Relaxed structures: Al3P2Sb

In Al3P2Sb, every P atom was replaced by N or As. Each began in the structure of Al3P2Sb, and the atoms and the lattice relaxed within its symmetry.

Al3N2Sb (P3m1), unstable to distortion according to a learned potential, relaxed in PBEsol (VASP):
{"group": "P3m1", "cell": {"a": 3.097, "c": 10.724}, "sites": [["Al", "1a", 0, 0, 0.7419], ["Al", "1b", "1/3", "2/3", 0.9783], ["Al", "1c", "2/3", "1/3", 0.2126], ["N", "1b", "1/3", "2/3", 0.7997], ["N", "1c", "2/3", "1/3", 0.0329], ["Sb", "1a", 0, 0, 0.4845]]}

Al3As2Sb (P3m1), held on the lattice of Al3P2Sb, relaxed in PBEsol (VASP):
{"group": "P3m1", "cell": {"a": 4.022, "c": 9.915}, "sites": [["Al", "1a", 0, 0, 0.6818], ["Al", "1b", "1/3", "2/3", 0.9999], ["Al", "1c", "2/3", "1/3", 0.3167], ["As", "1b", "1/3", "2/3", 0.7566], ["As", "1c", "2/3", "1/3", 0.0742], ["Sb", "1a", 0, 0, 0.4207]]}
